Crystal record: MgSc2Fe (P4/mmm)

This crystal was modelled from MgSc2Ru (P4/mmm) by replacing Ru by Fe.

How was it computed?
r2SCAN: meta-GGA DFT (our DFT code), gave the structure
PBEsol: plane-wave DFT (our DFT code), relaxed for itself
RPA@r2SCAN: random-phase approximation (VASP), at the r2SCAN geometry

Computing times, on virtual CPUs of a shared AMD EPYC server
Method | k-points | One run
r2SCAN (our DFT code) | 11×11×5 | 24 s on 1 CPU
r2SCAN (VASP) | 11×11×5 | not given
PBEsol (our DFT code) | 11×11×5 | 16 s on 1 CPU
HSE06 (our DFT code) | 9×9×4 | 47 s on 2 CPUs
HSE12s (our DFT code) | 9×9×4 | 45 s on 2 CPUs
RPA@r2SCAN (VASP) | n/a | not given
PBEsol+DMFT (w2dynamics) | 16×16×6 | not given
One run is the wall time to compute the 4-atom cell from scratch, at fixed geometry with those k-points, plus any analysis of its bands, orbitals and charges, which differs between methods. The RPA's time for a cell covers about twenty starts of its program, on the primitive cell and several k-meshes, which count as one run. DMFT's k-points and times are for primitive cells, which can have fewer atoms, and one run covers its bands and all the iterations of its loop.

The properties listed below are for a state with no moment on Fe. The RPA's numerical error is about 5 meV per atom in a crystal with a clear gap and 15 in one without, or at times three times that, so it doesn't resolve smaller differences. Its formation energies count from magnetic elements whose own energies can be 0.1 to 0.2 eV per atom off. The density of states is a broadened average over interpolated bands, and can be 20% or more from the value at the Fermi level itself.

Where are the atoms?
The crystal is tetragonal (P4/mmm). Its primitive cell in JSON:
{"lattice_angstrom": [[3.1523, 0.0, 0.0], [0.0, 3.1523, 0.0], [0.0, 0.0, 7.7594]], "species": ["Mg", "Sc", "Sc", "Fe"], "fractional": [[0.0, 0.0, 0.5], [0.5, 0.5, 0.8094], [0.5, 0.5, 0.1906], [0.0, 0.0, 0.0]]}

What does the calculation predict?
Formation energy (eV/atom): r2SCAN gives −0.043, PBEsol gives −0.157, RPA@r2SCAN gives −0.122
Volume per atom (Å³): r2SCAN gives 19.28, PBEsol gives 18.79
Bulk modulus (GPa): r2SCAN gives 71, PBEsol gives 68
Density of states at E_F (states/eV per atom): r2SCAN gives 0.33, PBEsol gives 0.47
Shear modulus (GPa): r2SCAN gives 44, PBEsol gives 35

It has no band gap in r2SCAN, and the states at the Fermi level are mainly Sc d and Fe d. The hybrid HSE12s in our DFT code disagrees on the shear modulus, giving 63 GPa. Dynamical mean-field theory (PBEsol+DMFT in w2dynamics; U = 6.6 eV and J = 0.82 eV on Fe d) describes the paramagnet at 600 K. Such results depend on U and J. The paramagnet is a Fermi liquid. It has a mass enhancement of 1.2 and no large unscreened d moment.

What is known of its stability?
At 0 K, PBEsol finds no imaginary vibration at the zone centre.